Relaxed structures: TaRh2

Biaxial strain was applied to TaRh2 in the (010) plane. Positive strain is tensile. The atoms and the rest of the lattice relaxed, so that the only stress is the imposed one.

TaRh2 (Cmcm), relaxed in optB88-vdW (VASP):
{"group": "Cmcm", "cell": {"a": 3.835, "b": 12.104, "c": 3.952}, "sites": [["Rh", "4c", 0, 0.2501, 0.25], ["Rh", "4c", 0, 0.4198, 0.75], ["Ta", "4c", 0, 0.0979, 0.75]]}

TaRh2 (Cmcm), relaxed in MS-B86bl (VASP):
{"group": "Cmcm", "cell": {"a": 3.816, "b": 11.97, "c": 3.918}, "sites": [["Rh", "4c", 0, 0.2503, 0.25], ["Rh", "4c", 0, 0.4187, 0.75], ["Ta", "4c", 0, 0.0971, 0.75]]}

TaRh2 (Cmcm), relaxed in r2SCAN+SOC (our DFT code):
{"group": "Cmcm", "cell": {"a": 3.801, "b": 12.031, "c": 3.936}, "sites": [["Rh", "4c", 0, 0.2508, 0.25], ["Rh", "4c", 0, 0.4196, 0.75], ["Ta", "4c", 0, 0.0979, 0.75]]}

TaRh2 (Cmcm), relaxed in HISS (our DFT code):
{"group": "Cmcm", "cell": {"a": 3.747, "b": 11.99, "c": 3.945}, "sites": [["Rh", "4c", 0, 0.2538, 0.25], ["Rh", "4c", 0, 0.4205, 0.75], ["Ta", "4c", 0, 0.0997, 0.75]]}

TaRh2 (Cmcm), relaxed in HSE06 (our DFT code):
{"group": "Cmcm", "cell": {"a": 3.771, "b": 12.02, "c": 3.938}, "sites": [["Rh", "4c", 0, 0.2522, 0.25], ["Rh", "4c", 0, 0.4202, 0.75], ["Ta", "4c", 0, 0.0994, 0.75]]}

TaRh2 (Cmcm), relaxed in LDA (SIESTA):
{"group": "Cmcm", "cell": {"a": 3.782, "b": 11.864, "c": 3.874}, "sites": [["Rh", "4c", 0, 0.2494, 0.25], ["Rh", "4c", 0, 0.4189, 0.75], ["Ta", "4c", 0, 0.0968, 0.75]]}

TaRh2 (Cmcm), -1.2% biaxial strain in the (010) plane, relaxed in r2SCAN (our DFT code):
{"group": "Cmcm", "cell": {"a": 3.756, "b": 12.196, "c": 3.885}, "sites": [["Rh", "4c", 0, 0.2507, 0.25], ["Rh", "4c", 0, 0.4197, 0.75], ["Ta", "4c", 0, 0.0984, 0.75]]}

TaRh2 (Cmcm), -1.2% biaxial strain in the (010) plane, relaxed in PBEsol (our DFT code):
{"group": "Cmcm", "cell": {"a": 3.758, "b": 12.108, "c": 3.852}, "sites": [["Rh", "4c", 0, 0.2495, 0.25], ["Rh", "4c", 0, 0.4191, 0.75], ["Ta", "4c", 0, 0.0975, 0.75]]}

TaRh2 (Cmcm), -1.2% biaxial strain in the (010) plane, relaxed in r2SCAN+SOC (our DFT code):
{"group": "Cmcm", "cell": {"a": 3.755, "b": 12.193, "c": 3.889}, "sites": [["Rh", "4c", 0, 0.2508, 0.25], ["Rh", "4c", 0, 0.4198, 0.75], ["Ta", "4c", 0, 0.0982, 0.75]]}

TaRh2 (Cmcm), -1.2% biaxial strain in the (010) plane, relaxed in HISS (our DFT code):
{"group": "Cmcm", "cell": {"a": 3.703, "b": 12.139, "c": 3.897}, "sites": [["Rh", "4c", 0, 0.2544, 0.25], ["Rh", "4c", 0, 0.4205, 0.75], ["Ta", "4c", 0, 0.0998, 0.75]]}

TaRh2 (Cmcm), -1.2% biaxial strain in the (010) plane, relaxed in LDA (SIESTA):
{"group": "Cmcm", "cell": {"a": 3.736, "b": 12.03, "c": 3.828}, "sites": [["Rh", "4c", 0, 0.2493, 0.25], ["Rh", "4c", 0, 0.4191, 0.75], ["Ta", "4c", 0, 0.0971, 0.75]]}

TaRh2 (Cmcm), -2.4% biaxial strain in the (010) plane, relaxed in r2SCAN (our DFT code):
{"group": "Cmcm", "cell": {"a": 3.71, "b": 12.366, "c": 3.838}, "sites": [["Rh", "4c", 0, 0.2505, 0.25], ["Rh", "4c", 0, 0.4201, 0.75], ["Ta", "4c", 0, 0.0986, 0.75]]}

TaRh2 (Cmcm), -2.4% biaxial strain in the (010) plane, relaxed in PBEsol (our DFT code):
{"group": "Cmcm", "cell": {"a": 3.712, "b": 12.277, "c": 3.805}, "sites": [["Rh", "4c", 0, 0.2493, 0.25], ["Rh", "4c", 0, 0.4195, 0.75], ["Ta", "4c", 0, 0.0977, 0.75]]}

TaRh2 (Cmcm), -2.4% biaxial strain in the (010) plane, relaxed in r2SCAN+SOC (our DFT code):
{"group": "Cmcm", "cell": {"a": 3.709, "b": 12.364, "c": 3.842}, "sites": [["Rh", "4c", 0, 0.2506, 0.25], ["Rh", "4c", 0, 0.4202, 0.75], ["Ta", "4c", 0, 0.0985, 0.75]]}

TaRh2 (Cmcm), -2.4% biaxial strain in the (010) plane, relaxed in HISS (our DFT code):
{"group": "Cmcm", "cell": {"a": 3.658, "b": 12.31, "c": 3.85}, "sites": [["Rh", "4c", 0, 0.2547, 0.25], ["Rh", "4c", 0, 0.4207, 0.75], ["Ta", "4c", 0, 0.1002, 0.75]]}

TaRh2 (Cmcm), -2.4% biaxial strain in the (010) plane, relaxed in LDA (SIESTA):
{"group": "Cmcm", "cell": {"a": 3.691, "b": 12.206, "c": 3.781}, "sites": [["Rh", "4c", 0, 0.2489, 0.25], ["Rh", "4c", 0, 0.4196, 0.75], ["Ta", "4c", 0, 0.0975, 0.75]]}

TaRh2 (Cmcm), -3.6% biaxial strain in the (010) plane, relaxed in r2SCAN (our DFT code):
{"group": "Cmcm", "cell": {"a": 3.665, "b": 12.562, "c": 3.791}, "sites": [["Rh", "4c", 0, 0.2503, 0.25], ["Rh", "4c", 0, 0.4207, 0.75], ["Ta", "4c", 0, 0.0991, 0.75]]}

TaRh2 (Cmcm), -3.6% biaxial strain in the (010) plane, relaxed in PBEsol (our DFT code):
{"group": "Cmcm", "cell": {"a": 3.666, "b": 12.468, "c": 3.758}, "sites": [["Rh", "4c", 0, 0.2489, 0.25], ["Rh", "4c", 0, 0.4201, 0.75], ["Ta", "4c", 0, 0.098, 0.75]]}

TaRh2 (Cmcm), -3.6% biaxial strain in the (010) plane, relaxed in optB88-vdW (VASP):
{"group": "Cmcm", "cell": {"a": 3.697, "b": 12.654, "c": 3.81}, "sites": [["Rh", "4c", 0, 0.2493, 0.25], ["Rh", "4c", 0, 0.4211, 0.75], ["Ta", "4c", 0, 0.0991, 0.75]]}

TaRh2 (Cmcm), -3.6% biaxial strain in the (010) plane, relaxed in MS-B86bl (VASP):
{"group": "Cmcm", "cell": {"a": 3.678, "b": 12.477, "c": 3.777}, "sites": [["Rh", "4c", 0, 0.2499, 0.25], ["Rh", "4c", 0, 0.42, 0.75], ["Ta", "4c", 0, 0.0981, 0.75]]}

TaRh2 (Cmcm), -3.6% biaxial strain in the (010) plane, relaxed in r2SCAN+SOC (our DFT code):
{"group": "Cmcm", "cell": {"a": 3.664, "b": 12.561, "c": 3.794}, "sites": [["Rh", "4c", 0, 0.2503, 0.25], ["Rh", "4c", 0, 0.4208, 0.75], ["Ta", "4c", 0, 0.0989, 0.75]]}

TaRh2 (Cmcm), -3.6% biaxial strain in the (010) plane, relaxed in HISS (our DFT code):
{"group": "Cmcm", "cell": {"a": 3.613, "b": 12.498, "c": 3.803}, "sites": [["Rh", "4c", 0, 0.2544, 0.25], ["Rh", "4c", 0, 0.4213, 0.75], ["Ta", "4c", 0, 0.1008, 0.75]]}

TaRh2 (Cmcm), -3.6% biaxial strain in the (010) plane, relaxed in HSE06 (our DFT code):
{"group": "Cmcm", "cell": {"a": 3.635, "b": 12.539, "c": 3.797}, "sites": [["Rh", "4c", 0, 0.2523, 0.25], ["Rh", "4c", 0, 0.4212, 0.75], ["Ta", "4c", 0, 0.1008, 0.75]]}

TaRh2 (Cmcm), -3.6% biaxial strain in the (010) plane, relaxed in LDA (SIESTA):
{"group": "Cmcm", "cell": {"a": 3.646, "b": 12.396, "c": 3.735}, "sites": [["Rh", "4c", 0, 0.2485, 0.25], ["Rh", "4c", 0, 0.4202, 0.75], ["Ta", "4c", 0, 0.0978, 0.75]]}

TaRh2 (Cmcm), -3.6% biaxial strain in the (010) plane, other dimensions held, relaxed in r2SCAN (our DFT code):
{"group": "Cmcm", "cell": {"a": 3.665, "b": 12.031, "c": 3.791}, "sites": [["Rh", "4c", 0, 0.2497, 0.25], ["Rh", "4c", 0, 0.4194, 0.75], ["Ta", "4c", 0, 0.0968, 0.75]]}

TaRh2 (Cmcm), -3.6% biaxial strain in the (010) plane, other dimensions held, relaxed in PBEsol (our DFT code):
{"group": "Cmcm", "cell": {"a": 3.666, "b": 11.945, "c": 3.758}, "sites": [["Rh", "4c", 0, 0.249, 0.25], ["Rh", "4c", 0, 0.4188, 0.75], ["Ta", "4c", 0, 0.0959, 0.75]]}

TaRh2 (Cmcm), -3.6% biaxial strain in the (010) plane, other dimensions held, relaxed in r2SCAN+SOC (our DFT code):
{"group": "Cmcm", "cell": {"a": 3.664, "b": 12.031, "c": 3.794}, "sites": [["Rh", "4c", 0, 0.2498, 0.25], ["Rh", "4c", 0, 0.4195, 0.75], ["Ta", "4c", 0, 0.0967, 0.75]]}

TaRh2 (Cmcm), -3.6% biaxial strain in the (010) plane, other dimensions held, relaxed in HISS (our DFT code):
{"group": "Cmcm", "cell": {"a": 3.613, "b": 11.989, "c": 3.803}, "sites": [["Rh", "4c", 0, 0.2528, 0.25], ["Rh", "4c", 0, 0.4202, 0.75], ["Ta", "4c", 0, 0.0985, 0.75]]}

TaRh2 (Cmcm), -3.6% biaxial strain in the (010) plane, other dimensions held, relaxed in LDA (SIESTA):
{"group": "Cmcm", "cell": {"a": 3.646, "b": 11.864, "c": 3.735}, "sites": [["Rh", "4c", 0, 0.2487, 0.25], ["Rh", "4c", 0, 0.4188, 0.75], ["Ta", "4c", 0, 0.0956, 0.75]]}
